Relaxed structures: PtSn4

In PtSn4, every Sn atom was replaced by Ga, Ge or Pb. Each began in the structure of PtSn4, and the atoms and the lattice relaxed within its symmetry.

PtSn4 (Ccce), relaxed in rev-vdW-DF2 (CP2K):
{"group": "Ccce", "origin": 2, "cell": {"a": 6.592, "b": 11.756, "c": 6.58}, "sites": [["Pt", "4a", 0, 0.25, 0.25], ["Sn", "16i", 0.167, 0.1246, 0.5837]]}

PtGe4 (Ccce), relaxed in r2SCAN (VASP):
{"group": "Ccce", "origin": 2, "cell": {"a": 5.899, "b": 10.266, "c": 5.872}, "sites": [["Ge", "16i", 0.1618, 0.1184, 0.5962], ["Pt", "4a", 0, 0.25, 0.25]]}

PtGe4 (Ccce), relaxed in rev-vdW-DF2 (CP2K):
{"group": "Ccce", "origin": 2, "cell": {"a": 6.014, "b": 10.425, "c": 6.001}, "sites": [["Ge", "16i", 0.1604, 0.1198, 0.5938], ["Pt", "4a", 0, 0.25, 0.25]]}

PtPb4 (Ccce), relaxed in PBEsol (GPAW):
{"group": "Ccce", "origin": 2, "cell": {"a": 6.676, "b": 12.037, "c": 6.667}, "sites": [["Pb", "16i", 0.1681, 0.1268, 0.5774], ["Pt", "4a", 0, 0.25, 0.25]]}

PtPb4 (Ccce), relaxed in r2SCAN (VASP):
{"group": "Ccce", "origin": 2, "cell": {"a": 6.74, "b": 12.203, "c": 6.726}, "sites": [["Pb", "16i", 0.1693, 0.128, 0.5778], ["Pt", "4a", 0, 0.25, 0.25]]}

PtPb4 (Ccce), relaxed in rev-vdW-DF2 (CP2K):
{"group": "Ccce", "origin": 2, "cell": {"a": 6.892, "b": 12.512, "c": 6.84}, "sites": [["Pb", "16i", 0.1696, 0.1275, 0.5764], ["Pt", "4a", 0, 0.25, 0.25]]}

PtPb4 (Ccce), held on the lattice of PtSn4, relaxed in PBEsol (GPAW):
{"group": "Ccce", "origin": 2, "cell": {"a": 6.416, "b": 11.341, "c": 6.409}, "sites": [["Pb", "16i", 0.1623, 0.1221, 0.5793], ["Pt", "4a", 0, 0.25, 0.25]]}

PtPb4 (Ccce), held on the lattice of PtSn4, relaxed in r2SCAN (VASP):
{"group": "Ccce", "origin": 2, "cell": {"a": 6.452, "b": 11.442, "c": 6.451}, "sites": [["Pb", "16i", 0.1629, 0.1223, 0.579], ["Pt", "4a", 0, 0.25, 0.25]]}

PtPb4 (Ccce), held on the lattice of PtSn4, relaxed in rev-vdW-DF2 (CP2K):
{"group": "Ccce", "origin": 2, "cell": {"a": 6.592, "b": 11.758, "c": 6.579}, "sites": [["Pb", "16i", 0.164, 0.1226, 0.5784], ["Pt", "4a", 0, 0.25, 0.25]]}
